Relaxed structures: LiScAuAl

In LiScAuAl, every Au atom was replaced by Cu or Ag. Each began in the structure of LiScAuAl, and the atoms and the lattice relaxed within its symmetry.

LiScAuAl (F-43m), relaxed in mBEEF (VASP):
{"group": "F-43m", "cell": {"a": 6.386}, "sites": [["Al", "4d", 0.25, 0.25, 0.75], ["Au", "4b", 0, 0, 0.5], ["Li", "4a", 0, 0, 0], ["Sc", "4c", 0.25, 0.25, 0.25]]}

LiScAuAl (F-43m), relaxed in HSE12s (our DFT code):
{"group": "F-43m", "cell": {"a": 6.408}, "sites": [["Al", "4d", 0.25, 0.25, 0.75], ["Au", "4b", 0, 0, 0.5], ["Li", "4a", 0, 0, 0], ["Sc", "4c", 0.25, 0.25, 0.25]]}

LiScAuAl (F-43m), relaxed in rev-vdW-DF2 (CP2K):
{"group": "F-43m", "cell": {"a": 6.401}, "sites": [["Al", "4d", 0.25, 0.25, 0.75], ["Au", "4b", 0, 0, 0.5], ["Li", "4a", 0, 0, 0], ["Sc", "4c", 0.25, 0.25, 0.25]]}

LiScCuAl (F-43m), relaxed in PBEsol (our DFT code):
{"group": "F-43m", "cell": {"a": 6.181}, "sites": [["Al", "4d", 0.25, 0.25, 0.75], ["Cu", "4b", 0, 0, 0.5], ["Li", "4a", 0, 0, 0], ["Sc", "4c", 0.25, 0.25, 0.25]]}

LiScCuAl (F-43m), relaxed in mBEEF (VASP):
{"group": "F-43m", "cell": {"a": 6.22}, "sites": [["Al", "4d", 0.25, 0.25, 0.75], ["Cu", "4b", 0, 0, 0.5], ["Li", "4a", 0, 0, 0], ["Sc", "4c", 0.25, 0.25, 0.25]]}

LiScCuAl (F-43m), relaxed in MS2 (GPAW):
{"group": "F-43m", "cell": {"a": 6.22}, "sites": [["Al", "4d", 0.25, 0.25, 0.75], ["Cu", "4b", 0, 0, 0.5], ["Li", "4a", 0, 0, 0], ["Sc", "4c", 0.25, 0.25, 0.25]]}

LiScCuAl (F-43m), relaxed in HSE06 (our DFT code):
{"group": "F-43m", "cell": {"a": 6.248}, "sites": [["Al", "4d", 0.25, 0.25, 0.75], ["Cu", "4b", 0, 0, 0.5], ["Li", "4a", 0, 0, 0], ["Sc", "4c", 0.25, 0.25, 0.25]]}

LiScCuAl (F-43m), relaxed in HSE12s (our DFT code):
{"group": "F-43m", "cell": {"a": 6.266}, "sites": [["Al", "4d", 0.25, 0.25, 0.75], ["Cu", "4b", 0, 0, 0.5], ["Li", "4a", 0, 0, 0], ["Sc", "4c", 0.25, 0.25, 0.25]]}

LiScCuAl (F-43m), relaxed in rev-vdW-DF2 (CP2K):
{"group": "F-43m", "cell": {"a": 6.236}, "sites": [["Al", "4d", 0.25, 0.25, 0.75], ["Cu", "4b", 0, 0, 0.5], ["Li", "4a", 0, 0, 0], ["Sc", "4c", 0.25, 0.25, 0.25]]}

LiScAgAl (F-43m), relaxed in LDA (VASP):
{"group": "F-43m", "cell": {"a": 6.338}, "sites": [["Ag", "4b", 0, 0, 0.5], ["Al", "4d", 0.25, 0.25, 0.75], ["Li", "4a", 0, 0, 0], ["Sc", "4c", 0.25, 0.25, 0.25]]}

LiScAgAl (F-43m), relaxed in mBEEF (VASP):
{"group": "F-43m", "cell": {"a": 6.454}, "sites": [["Ag", "4b", 0, 0, 0.5], ["Al", "4d", 0.25, 0.25, 0.75], ["Li", "4a", 0, 0, 0], ["Sc", "4c", 0.25, 0.25, 0.25]]}

LiScAgAl (F-43m), relaxed in MS2 (GPAW):
{"group": "F-43m", "cell": {"a": 6.455}, "sites": [["Ag", "4b", 0, 0, 0.5], ["Al", "4d", 0.25, 0.25, 0.75], ["Li", "4a", 0, 0, 0], ["Sc", "4c", 0.25, 0.25, 0.25]]}

LiScAgAl (F-43m), relaxed in HSE12s (our DFT code):
{"group": "F-43m", "cell": {"a": 6.483}, "sites": [["Ag", "4b", 0, 0, 0.5], ["Al", "4d", 0.25, 0.25, 0.75], ["Li", "4a", 0, 0, 0], ["Sc", "4c", 0.25, 0.25, 0.25]]}

LiScAgAl (F-43m), relaxed in rev-vdW-DF2 (CP2K):
{"group": "F-43m", "cell": {"a": 6.472}, "sites": [["Ag", "4b", 0, 0, 0.5], ["Al", "4d", 0.25, 0.25, 0.75], ["Li", "4a", 0, 0, 0], ["Sc", "4c", 0.25, 0.25, 0.25]]}

LiScCuAl (F-43m), held on the lattice of LiScAuAl, relaxed in r2SCAN (our DFT code):
{"group": "F-43m", "cell": {"a": 6.403}, "sites": [["Al", "4d", 0.25, 0.25, 0.75], ["Cu", "4b", 0, 0, 0.5], ["Li", "4a", 0, 0, 0], ["Sc", "4c", 0.25, 0.25, 0.25]]}

LiScCuAl (F-43m), held on the lattice of LiScAuAl, relaxed in PBEsol (our DFT code):
{"group": "F-43m", "cell": {"a": 6.366}, "sites": [["Al", "4d", 0.25, 0.25, 0.75], ["Cu", "4b", 0, 0, 0.5], ["Li", "4a", 0, 0, 0], ["Sc", "4c", 0.25, 0.25, 0.25]]}

LiScCuAl (F-43m), held on the lattice of LiScAuAl, relaxed in mBEEF (VASP):
{"group": "F-43m", "cell": {"a": 6.386}, "sites": [["Al", "4d", 0.25, 0.25, 0.75], ["Cu", "4b", 0, 0, 0.5], ["Li", "4a", 0, 0, 0], ["Sc", "4c", 0.25, 0.25, 0.25]]}

LiScCuAl (F-43m), held on the lattice of LiScAuAl, relaxed in MS2 (GPAW):
{"group": "F-43m", "cell": {"a": 6.399}, "sites": [["Al", "4d", 0.25, 0.25, 0.75], ["Cu", "4b", 0, 0, 0.5], ["Li", "4a", 0, 0, 0], ["Sc", "4c", 0.25, 0.25, 0.25]]}

LiScCuAl (F-43m), held on the lattice of LiScAuAl, relaxed in HSE06 (our DFT code):
{"group": "F-43m", "cell": {"a": 6.404}, "sites": [["Al", "4d", 0.25, 0.25, 0.75], ["Cu", "4b", 0, 0, 0.5], ["Li", "4a", 0, 0, 0], ["Sc", "4c", 0.25, 0.25, 0.25]]}

LiScCuAl (F-43m), held on the lattice of LiScAuAl, relaxed in HSE12s (our DFT code):
{"group": "F-43m", "cell": {"a": 6.408}, "sites": [["Al", "4d", 0.25, 0.25, 0.75], ["Cu", "4b", 0, 0, 0.5], ["Li", "4a", 0, 0, 0], ["Sc", "4c", 0.25, 0.25, 0.25]]}

LiScCuAl (F-43m), held on the lattice of LiScAuAl, relaxed in rev-vdW-DF2 (CP2K):
{"group": "F-43m", "cell": {"a": 6.401}, "sites": [["Al", "4d", 0.25, 0.25, 0.75], ["Cu", "4b", 0, 0, 0.5], ["Li", "4a", 0, 0, 0], ["Sc", "4c", 0.25, 0.25, 0.25]]}
